Relaxed structures from a DFT study of interstitial F in HfO2 (P21/c)

They can include metastable forms and reference structures, such as a clean host or a free molecule. Learned potentials proposed many of the starting structures, and made any amorphous part.

A periodic cell (FHf24O48, charge -1), relaxed in r2SCAN:
73
Lattice="5.9776 -5.1817 -5.2301 5.9776 5.1817 -5.2301 3.3847 0 10.4407" pbc="T T T"
O 8.422 0.767 -7.047
Hf 10.186 -0.213 -6.756
Hf 7.316 2.341 -6.365
Hf 7.284 -2.796 -6.312
O 9.028 -1.747 -6.056
O 10.861 1.256 -5.367
O 6.203 -1.241 -5.133
O 11.321 -1.224 -5.108
O 6.252 3.92 -5.115
O 8.048 1.695 -4.495
O 7.956 -3.344 -4.375
Hf 9.756 -2.362 -4.156
Hf 9.69 2.894 -4.208
Hf 6.859 0.227 -3.724
Hf 11.972 0.246 -3.72
O 8.606 -0.83 -3.449
O 8.317 3.941 -3.08
O 5.308 1.333 -2.758
O 10.421 1.391 -2.775
O 5.324 -3.87 -2.75
O 5.797 -1.331 -2.522
O 10.899 -1.314 -2.508
O 5.728 3.852 -2.488
O 7.661 -4.28 -1.845
O 2.482 0.881 -1.814
O 7.643 0.918 -1.85
O 12.716 0.889 -1.811
Hf 9.333 -0.196 -1.555
Hf 4.196 -0.203 -1.491
Hf 14.441 -0.207 -1.53
Hf 6.431 -2.795 -1.113
Hf 6.491 2.418 -1.116
O 3.154 -1.963 -1.035
O 8.17 -1.705 -0.837
O 8.107 3.57 -0.629
O 4.988 1.347 -0.176
O 9.984 1.271 -0.151
O 5.458 -1.285 0.078
O 10.471 -1.253 0.093
F 3.328 -0.179 0.441
O 7.21 -3.483 0.769
O 7.23 1.699 0.801
O 12.28 1.743 0.803
Hf 8.895 -2.369 1.061
Hf 8.894 2.83 1.122
Hf 0.953 0.193 1.549
Hf 5.993 0.231 1.476
Hf 11.125 0.205 1.489
O 7.707 -0.88 1.792
O 12.835 -0.865 1.757
O 7.699 4.309 1.857
O 9.539 -3.848 2.474
O 9.55 1.324 2.478
O 4.429 1.355 2.469
O 4.887 -1.283 2.696
O 10.019 -1.344 2.701
O 10.041 3.856 2.718
O 6.74 0.878 3.392
Hf 3.34 -0.251 3.724
Hf 8.452 -0.217 3.673
Hf 5.563 -2.789 4.114
Hf 5.572 2.38 4.116
O 7.282 -1.715 4.407
O 7.297 3.464 4.41
O 9.102 -3.921 5.086
O 4.015 1.262 5.1
O 9.098 1.255 5.079
O 4.504 -1.254 5.335
O 6.315 1.738 6.012
Hf 8.032 -2.367 6.309
Hf 8.045 2.811 6.295
Hf 5.154 0.233 6.737
O 6.876 -0.828 6.997

A periodic cell (FHf24O48, charge +1), relaxed in r2SCAN:
73
Lattice="5.9776 -5.1817 -5.2301 5.9776 5.1817 -5.2301 3.3847 0 10.4407" pbc="T T T"
Hf 10.287 -0.326 -6.662
F 8.37 0.642 -6.697
Hf 7.312 -2.852 -6.256
Hf 7.198 2.418 -6.198
O 9.052 -1.791 -5.973
O 10.82 1.189 -5.302
O 6.194 -1.295 -5.06
O 11.359 -1.318 -5.07
O 6.202 3.874 -5.059
O 8.043 -3.488 -4.354
O 7.989 1.715 -4.355
Hf 9.756 -2.424 -4.081
Hf 9.731 2.763 -4.119
Hf 11.979 0.169 -3.669
Hf 6.843 0.175 -3.647
O 8.58 -0.901 -3.386
O 5.277 -3.913 -2.677
O 5.29 1.303 -2.653
O 10.388 1.302 -2.699
O 5.779 -1.395 -2.459
O 10.892 -1.369 -2.451
O 5.793 3.794 -2.441
O 7.597 -4.359 -1.767
O 7.606 0.811 -1.76
O 12.736 0.884 -1.848
O 2.473 0.8 -1.728
Hf 9.308 -0.267 -1.491
Hf 4.207 -0.25 -1.484
Hf 14.416 -0.226 -1.506
Hf 6.418 -2.85 -1.051
Hf 11.483 2.348 -1.129
Hf 6.459 2.305 -1.026
O 3.031 -1.831 -0.821
O 8.138 -1.77 -0.77
O 8.173 3.403 -0.76
O 4.878 1.206 -0.054
O 10.008 1.22 -0.054
O 5.331 -1.308 0.148
O 10.429 -1.297 0.156
O 12.521 1.253 0.46
O 7.161 -3.514 0.823
O 7.21 1.654 0.858
Hf 8.862 -2.443 1.124
Hf 8.918 2.758 1.139
Hf 11.034 0.071 1.589
Hf 0.895 0.191 1.573
Hf 5.997 0.171 1.568
O 12.038 1.95 1.681
O 2.603 -0.901 1.83
O 7.713 4.257 1.846
O 7.707 -0.935 1.881
O 12.788 -0.906 1.955
O 9.542 -3.878 2.531
O 4.432 1.292 2.545
O 9.57 1.276 2.614
O 4.902 -1.367 2.743
O 10.03 -1.369 2.778
O 10.012 3.826 2.776
O 6.731 0.834 3.477
Hf 3.337 -0.249 3.743
Hf 8.419 -0.269 3.777
Hf 5.563 2.339 4.184
O 7.225 -1.766 4.512
O 7.264 3.462 4.496
O 9.155 -3.965 5.141
O 3.992 1.21 5.149
O 9.057 1.225 5.186
O 4.501 -1.304 5.378
O 6.265 1.735 6.101
Hf 8.017 -2.412 6.366
Hf 7.984 2.771 6.383
Hf 5.143 0.175 6.791
O 6.929 -0.788 7.029

A periodic cell (FHf24O48, atomic moments summing to 0.9 μB), relaxed in r2SCAN:
73
Lattice="5.9776 -5.1817 -5.2301 5.9776 5.1817 -5.2301 3.3847 0 10.4407" pbc="T T T"
Hf 10.291 -0.352 -6.667
F 8.29 0.481 -6.584
Hf 7.286 -2.84 -6.25
Hf 7.281 2.396 -6.31
O 9.075 -1.843 -5.981
O 10.816 1.189 -5.318
O 6.18 -1.31 -5.061
O 11.365 -1.322 -5.083
O 6.224 3.866 -5.081
O 8.047 -3.493 -4.354
O 7.998 1.713 -4.379
Hf 9.758 -2.431 -4.088
Hf 9.725 2.768 -4.112
Hf 6.835 0.16 -3.681
Hf 11.988 0.18 -3.698
O 8.584 -0.905 -3.396
O 5.284 -3.948 -2.673
O 5.301 1.301 -2.67
O 10.391 1.293 -2.709
O 10.896 -1.366 -2.46
O 5.757 -1.4 -2.443
O 5.809 3.784 -2.449
O 12.766 0.924 -1.931
O 7.605 -4.352 -1.778
O 7.614 0.812 -1.781
O 2.467 0.805 -1.73
Hf 9.319 -0.263 -1.497
Hf 4.218 -0.235 -1.487
Hf 14.413 -0.217 -1.496
Hf 6.42 -2.845 -1.063
Hf 11.499 2.324 -1.127
Hf 6.471 2.296 -1.035
O 3.048 -1.791 -0.792
O 8.142 -1.753 -0.774
O 8.172 3.408 -0.761
O 4.889 1.204 -0.061
O 9.996 1.247 -0.063
O 5.341 -1.311 0.166
O 10.44 -1.265 0.154
O 12.534 1.176 0.369
O 7.181 -3.516 0.79
O 7.212 1.643 0.847
Hf 8.883 -2.411 1.123
Hf 8.916 2.763 1.146
Hf 0.892 0.19 1.554
Hf 6.001 0.164 1.578
Hf 11.101 0.176 1.583
O 2.604 -0.901 1.841
O 7.696 4.246 1.839
O 7.687 -0.958 1.899
O 12.805 -0.919 1.961
O 11.953 2.077 2.096
O 9.542 -3.864 2.524
O 4.434 1.291 2.542
O 9.524 1.256 2.59
O 4.895 -1.368 2.757
O 10.029 -1.367 2.772
O 9.976 3.854 2.778
O 6.732 0.835 3.482
Hf 3.341 -0.248 3.745
Hf 8.437 -0.28 3.789
Hf 5.568 2.348 4.184
O 7.203 -1.764 4.533
O 7.26 3.477 4.492
O 9.152 -3.974 5.141
O 4 1.225 5.144
O 9.081 1.228 5.156
O 4.498 -1.297 5.391
O 6.275 1.748 6.093
Hf 7.839 -2.486 6.414
Hf 8.02 2.772 6.356
Hf 5.143 0.194 6.793
O 6.934 -0.744 7.018

A periodic cell (FHf24O48, charge +1), relaxed in r2SCAN:
73
Lattice="5.9776 -5.1817 -5.2301 5.9776 5.1817 -5.2301 3.3847 0 10.4407" pbc="T T T"
O 8.524 0.866 -7.027
Hf 10.212 -0.264 -6.718
Hf 7.321 -2.845 -6.307
Hf 7.316 2.344 -6.306
O 9.014 -1.754 -6.017
O 10.904 1.2 -5.323
O 11.305 -1.358 -5.078
O 6.225 -1.297 -5.103
O 6.251 3.889 -5.091
O 8.056 -3.534 -4.458
O 8.068 1.676 -4.44
Hf 9.74 -2.453 -4.12
Hf 9.757 2.795 -4.115
Hf 11.867 0.095 -3.666
Hf 6.887 0.191 -3.707
O 8.581 -0.928 -3.404
O 5.302 -3.871 -2.721
O 5.309 1.291 -2.715
O 10.409 1.315 -2.727
O 5.788 -1.354 -2.493
O 10.874 -1.366 -2.473
O 5.812 3.82 -2.46
O 7.668 -4.219 -1.886
O 12.76 0.79 -1.873
O 2.499 0.83 -1.811
O 7.636 0.866 -1.847
Hf 9.302 -0.254 -1.518
Hf 4.21 -0.245 -1.516
Hf 14.478 -0.232 -1.447
Hf 6.417 -2.798 -1.139
Hf 6.437 2.314 -1.071
O 3.036 -1.73 -0.773
O 8.158 -1.731 -0.765
O 8.134 3.438 -0.74
O 4.871 1.194 -0.1
O 10.001 1.239 -0.125
O 5.371 -1.32 0.134
O 10.513 -1.251 0.121
O 7.654 -4.763 0.595
O 7.243 1.57 0.742
O 12.328 1.668 0.757
O 7.192 -3.38 0.87
Hf 8.964 2.658 1.03
Hf 9.031 -2.34 1.112
Hf 6.017 0.159 1.542
Hf 11.191 0.187 1.535
Hf 0.904 0.184 1.556
O 7.739 -0.955 1.834
O 12.863 -0.917 1.848
O 2.599 -0.921 1.873
F 7.463 3.75 2.078
O 9.55 -3.867 2.499
O 4.472 1.295 2.508
O 9.598 1.274 2.49
O 10.087 -1.355 2.729
O 9.926 3.828 2.692
O 4.917 -1.353 2.76
O 6.808 0.864 3.398
Hf 8.491 -0.254 3.7
Hf 3.311 -0.214 3.764
Hf 5.609 -2.842 4.105
Hf 5.635 2.341 4.143
O 7.307 -1.756 4.414
O 7.292 3.491 4.519
O 9.117 -3.972 5.118
O 9.138 1.229 5.1
O 4.081 1.274 5.109
O 4.497 -1.296 5.352
O 6.359 1.669 6.037
Hf 8.037 -2.399 6.308
Hf 8.058 2.773 6.341
Hf 5.148 0.186 6.744
O 6.84 -0.934 7.044

A periodic cell (FHf24O48, charge -1), relaxed in r2SCAN:
73
Lattice="5.9776 -5.1817 -5.2301 5.9776 5.1817 -5.2301 3.3847 0 10.4407" pbc="T T T"
O 8.502 0.832 -7.035
Hf 10.23 -0.237 -6.72
Hf 7.347 -2.874 -6.361
Hf 7.32 2.341 -6.32
O 9.135 -1.947 -6.225
O 11.03 1.325 -5.441
O 11.506 -1.344 -5.167
O 6.279 -1.298 -5.119
O 6.244 3.897 -5.14
F 9.508 -0.197 -4.705
O 8.09 -3.534 -4.502
O 8.009 1.766 -4.395
Hf 9.736 -2.324 -4.212
Hf 9.792 2.79 -4.165
Hf 11.994 0.194 -3.776
Hf 6.946 0.155 -3.681
O 8.338 -1.279 -3.105
O 5.351 -3.886 -2.776
O 5.356 1.278 -2.757
O 10.452 1.335 -2.762
O 5.757 -1.362 -2.493
O 10.899 -1.321 -2.545
O 5.836 3.813 -2.532
O 7.687 -4.308 -1.862
O 12.756 0.843 -1.858
O 7.699 0.859 -1.853
O 2.496 0.76 -1.833
Hf 9.359 -0.281 -1.519
Hf 4.241 -0.249 -1.529
Hf 6.547 -2.797 -1.141
Hf 6.474 2.347 -1.119
O 3.08 -1.779 -0.829
O 8.221 3.431 -0.848
O 8.155 -1.645 -0.642
O 4.916 1.225 -0.147
O 10.033 1.219 -0.138
O 5.376 -1.255 0.115
O 10.524 -1.292 0.099
O 7.274 -3.523 0.787
O 7.255 1.657 0.759
O 12.331 1.692 0.776
Hf 8.931 -2.391 1.113
Hf 8.932 2.776 1.053
Hf 0.919 0.185 1.494
Hf 6.032 0.207 1.501
Hf 11.173 0.187 1.504
O 2.664 -0.878 1.776
O 7.735 -0.913 1.849
O 12.892 -0.874 1.773
O 7.74 4.26 1.782
O 9.59 -3.895 2.469
O 9.583 1.298 2.468
O 4.485 1.354 2.45
O 10.074 -1.366 2.712
O 4.963 -1.345 2.716
O 10.058 3.802 2.696
O 6.783 0.857 3.408
Hf 3.398 -0.235 3.671
Hf 8.499 -0.246 3.692
Hf 8.486 4.928 3.658
Hf 5.609 -2.842 4.106
Hf 5.602 2.356 4.105
O 7.332 -1.757 4.403
O 7.318 3.434 4.401
O 9.135 -3.967 5.067
O 4.045 1.234 5.072
O 9.137 1.224 5.08
O 4.536 -1.288 5.318
O 6.344 1.701 6.016
Hf 8.076 -2.409 6.289
Hf 8.073 2.778 6.299
Hf 5.184 0.173 6.712
O 6.89 -0.905 6.988

A periodic cell (FHf24O48, charge -1), relaxed in r2SCAN:
73
Lattice="5.9776 -5.1817 -5.2301 5.9776 5.1817 -5.2301 3.3847 0 10.4407" pbc="T T T"
O 8.791 1.221 -7.358
Hf 10.201 -0.199 -6.813
Hf 7.316 -2.83 -6.32
Hf 7.378 2.289 -6.29
O 9.093 -1.774 -6.084
F 7.461 0.163 -5.857
O 10.853 1.257 -5.374
O 11.375 -1.265 -5.132
O 6.229 3.902 -5.117
O 6.102 -1.405 -5.031
O 8.079 -3.463 -4.442
O 8.004 1.86 -4.307
Hf 9.802 -2.378 -4.175
Hf 9.78 2.829 -4.137
Hf 6.877 0.187 -3.775
Hf 12.012 0.205 -3.742
O 8.606 -0.876 -3.463
O 5.394 -3.866 -2.772
O 10.431 1.321 -2.768
O 5.308 1.325 -2.722
O 5.785 -1.335 -2.475
O 10.916 -1.339 -2.524
O 5.797 3.852 -2.51
O 12.773 0.875 -1.9
O 7.644 -4.318 -1.814
O 7.617 0.839 -1.835
O 2.506 0.853 -1.811
Hf 9.335 -0.224 -1.56
Hf 4.242 -0.225 -1.519
Hf 6.461 -2.813 -1.11
Hf 6.459 2.357 -1.115
O 3.046 -1.682 -0.755
O 8.176 -1.729 -0.828
O 8.185 3.44 -0.835
O 9.984 1.254 -0.157
O 4.9 1.246 -0.121
O 5.391 -1.258 0.117
O 10.474 -1.258 0.087
O 12.342 1.613 0.604
O 7.202 -3.467 0.774
O 7.216 1.7 0.776
Hf 8.925 -2.38 1.072
Hf 8.93 2.784 1.068
Hf 0.928 0.201 1.49
Hf 6.051 0.21 1.527
Hf 11.15 0.233 1.47
O 7.758 -0.883 1.811
O 12.813 -0.894 1.805
O 2.663 -0.823 1.806
O 7.746 4.28 1.772
O 9.565 -3.881 2.462
O 4.473 1.335 2.483
O 9.608 1.284 2.485
O 10.057 -1.384 2.703
O 4.943 -1.331 2.709
O 10.046 3.793 2.726
O 6.793 0.876 3.402
Hf 3.371 -0.218 3.694
Hf 8.534 -0.235 3.734
Hf 8.495 4.928 3.678
Hf 5.602 -2.829 4.066
Hf 5.596 2.363 4.126
O 7.266 -1.703 4.397
O 7.268 3.493 4.423
O 9.152 -3.982 5.065
O 4.015 1.247 5.089
O 8.949 1.305 5.139
O 4.508 -1.273 5.335
O 6.294 1.721 6.032
Hf 7.982 -2.428 6.325
Hf 8.047 2.792 6.304
Hf 5.153 0.198 6.74
O 6.843 -0.915 7.045

A periodic cell (FHf48O96, charge -1), relaxed in r2SCAN:
145
Lattice="-4.249 10.3634 -5.2171 -4.249 -10.3634 -5.2171 -6.8419 0 10.4537" pbc="T T T"
Hf -7.523 0.18 -8.879
O -9.13 1.302 -7.946
O -8.742 -1.339 -7.676
O -6.84 -4.275 -7.03
O -6.81 0.887 -7.027
Hf -10.257 -0.219 -6.721
Hf -8.008 -2.784 -6.283
Hf -8.018 2.362 -6.301
O -6.309 3.462 -6.014
O -6.374 -1.647 -5.822
O -4.49 -9.115 -5.343
O -4.49 -3.909 -5.331
O -4.482 1.247 -5.316
O -9.592 1.263 -5.33
O -4.496 6.427 -5.336
O -9.125 -1.25 -5.069
O -7.273 -3.485 -4.388
O -7.276 1.705 -4.407
O -7.274 6.904 -4.397
Hf -5.547 -7.569 -4.124
Hf -10.689 -2.357 -4.092
Hf -5.572 -2.372 -4.069
Hf -5.564 2.803 -4.124
Hf -5.555 7.996 -4.119
Hf -8.451 -4.966 -3.671
Hf -3.341 -4.961 -3.691
Hf -8.469 0.211 -3.662
Hf -3.344 0.22 -3.681
Hf -8.456 5.4 -3.68
Hf -3.344 5.404 -3.704
O -6.733 -6.068 -3.395
O -11.849 -0.829 -3.409
O -6.739 4.309 -3.401
O -6.756 -0.882 -3.337
O -10.029 -3.854 -2.71
O -4.904 -3.863 -2.698
O -10.024 1.337 -2.717
O -4.91 1.336 -2.71
O -4.907 6.512 -2.73
O -4.423 -6.531 -2.484
O -9.548 -1.33 -2.473
O -4.423 -1.336 -2.465
O -4.424 3.849 -2.484
O -9.541 3.857 -2.484
O -7.709 -4.318 -1.785
O -2.595 -4.308 -1.798
O -12.854 0.879 -1.785
O -7.702 0.884 -1.786
O -2.596 0.871 -1.797
O -7.71 6.056 -1.787
Hf -5.998 -5.405 -1.51
Hf -11.148 -0.212 -1.451
Hf -6.001 -0.22 -1.491
Hf -5.981 4.98 -1.511
Hf -8.909 -2.802 -1.063
Hf -3.769 -2.812 -1.061
Hf -8.861 2.395 -1.083
Hf -3.766 2.379 -1.074
Hf -8.893 7.558 -1.066
O -12.184 -1.969 -0.999
O -7.173 -6.907 -0.789
O -7.161 -1.734 -0.783
O -2.05 -1.716 -0.79
O -7.145 3.48 -0.786
O -2.054 3.471 -0.798
O -7.184 8.647 -0.777
O -10.448 -3.951 -0.096
O -5.335 -3.93 -0.097
O -10.355 1.334 -0.133
O -5.33 1.264 -0.099
O -10.469 6.448 -0.111
O -5.331 6.456 -0.111
O -9.981 -6.448 0.14
O -4.856 -6.443 0.127
O -9.886 -1.294 0.12
O -4.858 -1.255 0.139
O -9.979 3.945 0.122
O -4.84 3.935 0.129
F -12.026 -0.189 0.473
O -8.154 -8.634 0.821
O -8.135 -3.474 0.825
O -8.111 1.723 0.827
O -3.023 1.721 0.815
O -8.161 6.914 0.838
O -13.354 1.837 0.887
Hf -6.433 -7.553 1.102
Hf -6.437 -2.373 1.102
Hf -11.622 -2.296 1.061
Hf -11.552 2.803 1.102
Hf -6.418 2.812 1.102
Hf -9.341 -4.949 1.535
Hf -9.339 0.226 1.512
Hf -4.209 0.22 1.539
Hf -9.323 5.383 1.526
O -7.612 -6.05 1.819
O -7.609 -0.865 1.817
O -2.508 -0.873 1.813
O -12.704 4.34 1.815
O -7.591 4.318 1.803
O -12.997 -1.257 2.193
O -10.898 -3.806 2.493
O -5.775 -3.847 2.509
O -10.911 1.331 2.504
O -5.777 1.335 2.512
O -10.896 6.514 2.497
O -10.418 -6.503 2.75
O -10.447 -1.293 2.728
O -5.298 -1.333 2.745
O -10.418 3.829 2.734
O -5.293 3.845 2.747
O -10.408 9.028 2.739
O -8.594 -4.311 3.435
O -8.591 0.866 3.42
O -3.468 0.877 3.425
O -8.637 5.941 3.43
Hf -11.979 -5.378 3.711
Hf -6.872 -5.399 3.704
Hf -6.872 -0.214 3.702
Hf -11.974 4.959 3.714
Hf -6.872 4.959 3.716
Hf -11.995 -0.274 3.764
Hf -9.771 -2.8 4.134
Hf -9.766 2.359 4.144
Hf -9.745 7.515 4.106
Hf -9.773 -7.978 4.162
Hf -4.648 2.376 4.152
O -8.039 -6.913 4.425
O -8.051 -1.716 4.422
O -8.036 3.434 4.424
O -6.214 1.253 5.116
O -5.736 -1.253 5.348
O -10.851 -6.416 5.353
O -10.839 -1.269 5.37
O -10.838 3.917 5.354
O -10.804 9.092 5.36
O -9.021 -3.455 6.032
O -9.015 1.714 6.042
O -9.003 6.859 5.978
Hf -7.3 -2.371 6.312
Hf -7.302 2.807 6.32
Hf -5.074 0.223 6.757
O -8.473 -0.872 7.045
O -8.477 4.31 7.045
O -6.654 1.341 7.724
Hf -7.714 -0.218 8.938

A periodic cell (FHf48O96, charge +1), relaxed in r2SCAN:
145
Lattice="-4.249 10.3634 -5.2171 -4.249 -10.3634 -5.2171 -6.8419 0 10.4537" pbc="T T T"
Hf -7.61 0.217 -8.911
O -8.69 -1.325 -7.713
O -6.863 -4.308 -7.019
O -6.874 0.879 -7.021
Hf -10.26 -0.206 -6.741
Hf -8.043 -2.8 -6.309
Hf -8.048 2.388 -6.292
O -6.321 -1.712 -6.018
O -6.322 3.463 -6.02
O -4.49 -9.106 -5.333
O -4.518 -3.92 -5.309
O -4.502 1.249 -5.327
O -9.625 1.275 -5.324
O -4.477 6.443 -5.333
O -9.129 -1.243 -5.108
O -7.303 -3.459 -4.43
O -7.298 1.724 -4.407
O -7.279 6.912 -4.404
Hf -5.583 -7.555 -4.127
Hf -10.706 -2.361 -4.147
Hf -5.605 -2.378 -4.117
Hf -5.579 2.81 -4.128
Hf -5.571 7.999 -4.131
Hf -8.474 -4.965 -3.709
Hf -3.361 -4.962 -3.682
Hf -8.479 0.23 -3.697
Hf -3.368 0.224 -3.675
Hf -8.454 5.411 -3.702
Hf -3.353 5.402 -3.695
O -6.761 -6.056 -3.407
O -11.877 -0.862 -3.408
O -6.778 -0.884 -3.389
O -6.751 4.316 -3.412
O -4.929 -9.022 -2.72
O -10.052 -3.837 -2.728
O -4.927 -3.84 -2.719
O -10.045 1.341 -2.716
O -4.939 1.333 -2.713
O -4.919 6.522 -2.727
O -4.45 -6.505 -2.481
O -9.569 -1.322 -2.513
O -4.453 -1.33 -2.486
O -9.543 3.837 -2.471
O -4.438 3.847 -2.492
O -7.703 -4.259 -1.876
O -2.611 -4.31 -1.798
O -12.849 0.866 -1.785
O -7.735 0.857 -1.792
O -2.614 0.871 -1.806
O -7.734 6.05 -1.797
Hf -6.013 -5.379 -1.522
Hf -11.13 -0.207 -1.512
Hf -6.026 -0.231 -1.501
Hf -6.009 4.966 -1.525
Hf -8.947 -2.794 -1.163
Hf -3.777 -2.802 -1.084
Hf -8.881 2.353 -1.067
Hf -3.799 2.37 -1.081
Hf -8.906 7.554 -1.078
O -7.217 -6.851 -0.761
O -12.28 -1.725 -0.783
O -7.232 -1.721 -0.751
O -2.063 -1.712 -0.807
O -12.268 3.438 -0.771
O -7.179 3.458 -0.799
O -2.079 3.455 -0.8
O -7.196 8.649 -0.807
O -10.429 -3.916 -0.085
O -5.313 -3.912 -0.118
O -10.465 1.25 -0.098
O -5.366 1.253 -0.106
O -10.483 6.42 -0.104
O -5.365 6.443 -0.121
O -10.012 -6.436 0.129
O -4.889 -6.433 0.135
O -9.966 -1.262 0.119
O -4.885 -1.257 0.131
O -9.962 3.918 0.13
O -4.875 3.923 0.117
O -7.919 -3.878 0.441
O -8.173 -8.628 0.822
O -13.245 -3.466 0.827
O -13.272 1.724 0.832
O -8.168 1.749 0.829
O -3.05 1.721 0.808
O -8.173 6.91 0.812
Hf -6.463 -7.543 1.103
Hf -11.53 -2.375 1.106
Hf -6.436 -2.364 1.109
Hf -11.555 2.803 1.116
Hf -6.438 2.812 1.097
Hf -9.319 0.219 1.532
Hf -4.223 0.223 1.531
Hf -9.331 5.405 1.55
Hf -9.406 -5.065 1.555
O -8.407 -3.172 1.661
O -12.728 -0.869 1.813
O -2.503 -0.86 1.806
O -7.538 -0.751 1.776
O -12.727 4.321 1.82
O -7.611 4.322 1.819
O -7.659 -6.054 1.929
O -5.801 -3.873 2.504
O -10.902 1.339 2.514
O -5.782 1.347 2.513
O -10.901 6.525 2.507
O -10.862 -3.865 2.575
O -10.408 -6.513 2.745
O -5.302 -1.353 2.73
O -10.432 -1.317 2.743
O -10.418 3.853 2.741
O -5.306 3.862 2.74
O -10.421 9.033 2.738
O -8.608 0.851 3.448
O -3.476 0.885 3.424
O -8.588 6.059 3.429
Hf -12.007 -5.397 3.735
F -8.694 -4.505 3.723
Hf -12.013 -0.197 3.701
Hf -6.877 -0.209 3.697
Hf -11.988 4.969 3.716
Hf -6.884 4.964 3.703
Hf -6.768 -5.468 3.753
Hf -9.78 2.374 4.148
Hf -4.654 2.376 4.14
Hf -9.757 -7.994 4.165
Hf -9.847 -2.72 4.206
Hf -9.761 7.567 4.156
O -8.046 -1.787 4.365
O -8.055 3.455 4.421
O -6.227 1.262 5.114
O -10.849 -1.263 5.349
O -5.761 -1.259 5.339
O -10.841 9.111 5.349
O -10.853 -6.433 5.355
O -10.851 3.926 5.353
O -9.043 1.728 6.046
O -9.055 -3.425 6.059
Hf -7.316 -2.378 6.315
Hf -7.334 2.79 6.316
Hf -5.096 0.215 6.751
O -8.479 -0.857 7.017
O -8.467 4.32 7.045
O -6.656 1.344 7.728
Hf -7.735 -0.213 8.926

A periodic cell (FHf48O96, atomic moments summing to 0.9 μB), relaxed in r2SCAN:
145
Lattice="-4.249 10.3634 -5.2171 -4.249 -10.3634 -5.2171 -6.8419 0 10.4537" pbc="T T T"
Hf -7.616 0.216 -8.911
O -8.703 -1.328 -7.715
O -6.866 -4.315 -7.029
O -6.883 0.879 -7.022
Hf -10.274 -0.21 -6.742
Hf -8.041 -2.807 -6.32
Hf -8.057 2.386 -6.295
O -6.329 -1.706 -6.027
O -6.329 3.46 -6.023
O -4.493 -9.11 -5.335
O -4.49 -3.913 -5.344
O -9.626 1.265 -5.325
O -4.502 1.251 -5.327
O -4.487 6.439 -5.338
O -9.131 -1.252 -5.109
O -7.283 -3.475 -4.466
O -7.3 1.714 -4.407
O -7.278 6.898 -4.41
Hf -5.595 -7.562 -4.134
Hf -10.708 -2.365 -4.146
Hf -5.577 -2.383 -4.148
Hf -5.58 2.802 -4.128
Hf -5.58 7.996 -4.133
Hf -8.47 -4.966 -3.736
Hf -3.357 -4.945 -3.71
Hf -8.475 0.213 -3.694
Hf -3.364 0.218 -3.69
Hf -8.463 5.411 -3.705
Hf -3.354 5.396 -3.697
O -6.771 -6.074 -3.413
O -11.877 -0.868 -3.407
O -6.775 -0.905 -3.389
O -6.756 4.307 -3.414
O -4.941 -9.025 -2.721
O -10.052 -3.852 -2.736
O -4.925 -3.842 -2.738
O -10.043 1.331 -2.716
O -4.94 1.322 -2.716
O -4.924 6.516 -2.733
O -4.459 -6.503 -2.48
O -9.574 -1.332 -2.513
O -4.449 -1.333 -2.491
O -9.539 3.824 -2.465
O -4.444 3.839 -2.496
O -7.677 -4.232 -1.956
O -2.615 -4.302 -1.813
O -7.734 0.842 -1.789
O -12.851 0.856 -1.782
O -2.617 0.867 -1.811
O -7.728 6.051 -1.8
Hf -6.019 -5.374 -1.524
Hf -6.028 -0.262 -1.486
Hf -11.128 -0.217 -1.511
Hf -6.013 4.959 -1.533
Hf -8.942 -2.826 -1.16
Hf -3.802 -2.801 -1.072
Hf -8.883 2.341 -1.068
Hf -3.801 2.357 -1.083
Hf -8.915 7.552 -1.084
O -7.213 -6.85 -0.764
O -12.288 -1.725 -0.784
O -2.078 -1.711 -0.8
O -12.238 3.376 -0.78
O -2.084 3.45 -0.805
O -7.183 3.453 -0.803
O -7.2 8.642 -0.804
O -7.26 -1.729 -0.738
O -10.451 -3.897 -0.092
O -5.319 -3.932 -0.119
O -10.463 1.238 -0.095
O -5.376 1.24 -0.109
O -10.493 6.421 -0.109
O -5.365 6.438 -0.128
O -9.997 -6.409 0.125
O -4.887 -6.448 0.139
O -9.969 -1.27 0.127
O -4.921 -1.286 0.136
O -9.962 3.917 0.133
O -4.881 3.913 0.106
O -7.918 -3.954 0.348
O -8.168 -8.631 0.821
O -13.261 -3.464 0.824
O -13.283 1.726 0.839
O -3.061 1.697 0.803
O -8.176 1.757 0.83
O -8.175 6.904 0.812
Hf -6.461 -7.546 1.108
Hf -11.54 -2.374 1.108
Hf -11.56 2.793 1.118
Hf -6.441 2.809 1.094
Hf -6.622 -2.45 1.154
Hf -9.324 0.219 1.534
Hf -4.255 0.186 1.522
Hf -9.341 -4.962 1.551
Hf -9.335 5.403 1.553
O -12.743 -0.868 1.812
O -2.522 -0.874 1.809
O -7.534 -0.715 1.764
O -12.725 4.326 1.806
O -7.614 4.316 1.82
O -7.651 -6.066 1.942
O -8.468 -3.086 2.104
O -10.909 -3.883 2.546
O -5.792 -3.906 2.514
O -10.906 1.342 2.519
O -5.783 1.352 2.509
O -10.901 6.523 2.508
O -10.414 -6.521 2.737
O -10.463 -1.299 2.738
O -10.421 3.854 2.744
O -5.302 3.862 2.73
O -10.423 9.031 2.746
O -5.33 -1.365 2.751
O -8.61 0.857 3.446
O -3.491 0.874 3.424
O -8.588 6.056 3.43
Hf -11.992 -5.4 3.724
Hf -12.011 -0.201 3.706
Hf -6.864 -0.194 3.697
Hf -12 4.97 3.711
Hf -6.877 4.959 3.706
Hf -6.776 -5.484 3.759
F -8.784 -4.673 3.853
Hf -9.758 -2.745 4.094
Hf -4.651 2.385 4.139
Hf -9.762 -7.991 4.155
Hf -9.774 2.375 4.155
Hf -9.766 7.561 4.155
O -8.03 -1.734 4.404
O -8.05 3.457 4.421
O -6.22 1.271 5.112
O -10.833 -1.267 5.324
O -10.858 -6.441 5.354
O -5.747 -1.254 5.355
O -10.858 3.924 5.35
O -10.85 9.106 5.35
O -9.046 -3.409 6.041
O -9.032 1.727 6.045
Hf -7.318 -2.369 6.324
Hf -7.31 2.812 6.319
Hf -5.093 0.217 6.755
O -8.478 -0.857 7.03
O -8.479 4.311 7.039
O -6.656 1.339 7.726
Hf -7.74 -0.216 8.929
